Relaxed structures: Mg2ScMoO6

In Mg2ScMoO6, every Mo atom was replaced by Cr or W. Each began in the structure of Mg2ScMoO6, and the atoms and the lattice relaxed within its symmetry.

Mg2ScMoO6 (C2/m), spin-polarized, relaxed in r2SCAN (VASP):
{"group": "C2/m", "cell": {"a": 9.224, "b": 5.569, "c": 5.16, "beta": 123.54}, "sites": [["Mg", "4i", 0.2479, 0.5, 0.19], ["Mo", "2d", 0, 0.5, 0.5], ["O", "4i", 0.2282, 0.5, 0.5627], ["O", "8j", 0.086, 0.2539, 0.8307], ["Sc", "2a", 0, 0, 0]]}

Mg2ScCrO6 (C2/m), held on the lattice of Mg2ScMoO6, spin-polarized, relaxed in r2SCAN (VASP):
{"group": "C2/m", "cell": {"a": 9.224, "b": 5.569, "c": 5.16, "beta": 123.54}, "sites": [["Cr", "2d", 0, 0.5, 0.5], ["Mg", "4i", 0.2442, 0.5, 0.1855], ["O", "4i", 0.2215, 0.5, 0.5642], ["O", "8j", 0.0812, 0.2594, 0.818], ["Sc", "2a", 0, 0, 0]]}
